Crystal record: SrMgPdGe2 (I-4m2)

The starting structure is a calculated one from the Alexandria database (agm005016961).

Our DFT code relaxed the cell in r2SCAN, with our DFT code's soft PAW datasets, plane waves to 500 eV, Gaussian smearing of 0.1 eV. A copy was also relaxed with PBEsol (our DFT code).

Computing times, on virtual CPUs of a shared AMD EPYC server
Method | k-points | One run
r2SCAN (our DFT code) | 10×10×10 | 68 s on 1 CPU
PBEsol (our DFT code) | 10×10×10 | 45 s on 1 CPU
r2SCAN+SOC (our DFT code) | 10×10×10 | 2.4 min on 8 CPUs
TM (VASP) | 10×10×10 | not given
HSE06 (our DFT code) | 8×8×8 | 72 s on 6 CPUs
One run is the wall time to compute the 5-atom cell from scratch, at fixed geometry with those k-points, plus any analysis of its bands, orbitals and charges, which differs between methods.

The plasma energy is the unscreened one, from the bands' slopes on the Fermi surface, which was sampled on a fine grid of its own, and not on the k-mesh. It is not the plasmon's energy, which is shifted by transitions between bands. Among metals that have been measured, Drude fits to optical data mostly come within 10% of such values for simple and noble metals. They are up to about 40% lower for transition metals and their compounds, and lower still for strongly correlated ones. The mean over directions is a root mean square. The resistivity is only the part that phonons cause in a perfect, ordered crystal, by the Boltzmann equation with harmonic phonons and no thermal expansion. In tests, half of 74 compounds measured 1.1 to 2 times r2SCAN's value, or 1.2 to 2.1 times PBEsol's, in part from their defects. A quarter measured more, carbides often several times as much, and a few about a third less than was computed. The mean over directions is the inverse of the mean conductivity, and is near a polycrystal's value.

The crystal is tetragonal (I-4m2). Its primitive cell in extended XYZ format, in Å:
5
Lattice="0 -4.3139 0 -4.3139 0 0 2.157 -2.157 -5.586" pbc="T T T"
Mg 0 -2.157 -2.793
Ge -2.157 -2.157 -1.253
Ge 0 -4.314 -4.333
Sr 0 0 0
Pd -2.157 -4.314 -2.793

Property | r2SCAN | PBEsol
Formation energy (eV/atom) | −0.645 | −0.628
Volume per atom (Å³) | 20.79 | 20.30
Resistivity from phonons at 300 K (mean over directions), in μΩ cm | 17.0 | 16.4
Drude plasma energy (mean over directions), in eV | 4.27 | 4.29

It has no band gap in r2SCAN. It has none in HSE06 either. BLYP in the program VASP disagrees on the volume per atom, giving 22.57 Å³.

At 0 K, r2SCAN finds no imaginary vibration in a supercell of 135 atoms.